Hexagonal Gd2Ga3Al7 from first principles

The starting structure is that of SmAl5 (P6322), with Sm replaced by Gd, and the Al on one of its sites replaced by Ga.

VASP relaxed the atoms and the lattice in PBE+U, with PBE PAW potentials (Al, Ga_d, Gd), a 520 eV cutoff, Gaussian smearing of 0.1 eV, U = 6 eV on Gd f and 6×6×2 k-points along the computed cell's own vectors. The spins are collinear and spin–orbit coupling is left out, so no moment has an orbital part. An atom's moment is the part within a sphere round it, so the atoms' moments needn't add up to the cell's. In a test, a search of spin orders like the one below ended with antiparallel spins for three in four known antiferromagnets, and with parallel ones for seven in eight ferromagnets.

Computing times, on virtual CPUs of a shared Intel Xeon server
Method | k-points | Work | Runs | Total CPU time
PBE+U (VASP) | 6×6×2 | 1 cell of 24 atoms, relaxed | 9 | 9.8 h
A total includes any relaxation, mostly from another method's geometry, and further runs for band edges, spin states, other properties or references, whose cells and meshes can differ.

The PBE+U formation energy is against the pure elements, each relaxed by the same method, and has no fitted corrections. In a test on known compounds, such values lay typically 0.05 eV per atom from measured enthalpies, and over 0.18 in one case of ten. It doesn't show whether the crystal is stable against other compounds.

The crystal is hexagonal (P6322). Its 24-atom cell in fractional coordinates:
a, b, c = 5.474, 5.474, 17.585 Å; α, β, γ = 90°, 90°, 120°
Al 0.4655 0 0
Al 0 0.4655 0
Al 0.5345 0.5345 0
Al 0.5345 0 0.5
Al 0 0.5345 0.5
Al 0.4655 0.4655 0.5
Al 0.6667 0.3333 0.8744
Al 0.3333 0.6667 0.1256
Al 0.3333 0.6667 0.3744
Al 0.6667 0.3333 0.6256
Al 0 0 0.4173
Al 0 0 0.5827
Al 0 0 0.9173
Al 0 0 0.0827
Ga 0.8395 0.6791 0.75
Ga 0.3209 0.1605 0.75
Ga 0.8395 0.1605 0.75
Ga 0.1605 0.3209 0.25
Ga 0.1605 0.8395 0.25
Ga 0.6791 0.8395 0.25
Gd 0.6667 0.3333 0.1515
Gd 0.3333 0.6667 0.8485
Gd 0.3333 0.6667 0.6515
Gd 0.6667 0.3333 0.3485

Spin moments in μB, in the same order of atoms:
PBE+U: 0.00 0.00 0.00 0.00 0.00 0.00 0.00 0.00 0.00 0.00 0.00 0.00 0.00 0.00 0.00 0.00 0.00 0.00 0.00 0.00 6.96 −6.96 6.96 −6.96

Property | Method and value
Net spin moment of the 24-atom cell | PBE+U gives 0.00 μB
Formation energy | PBE+U gives −0.251 eV/atom
Volume | PBE+U gives 19.01 Å³ per atom

In PBE+U the state given has antiparallel spins that cancel, and no gap or one of under 0.1 eV. Its spins started with sizes of 7 μB on Gd. The crystal was first relaxed from a start with parallel spins, and two other patterns of signs were then tried at that geometry. The lower lay 8 meV per atom of Gd below the first state, so it was relaxed in its turn and is the one given. The first had parallel spins, with a net moment of 28.91 μB for this cell. So small a difference leaves the true order open. The relaxation kept the symmetry of the atoms and their starting spins. Any distortions of under 0.02 Å were then averaged out.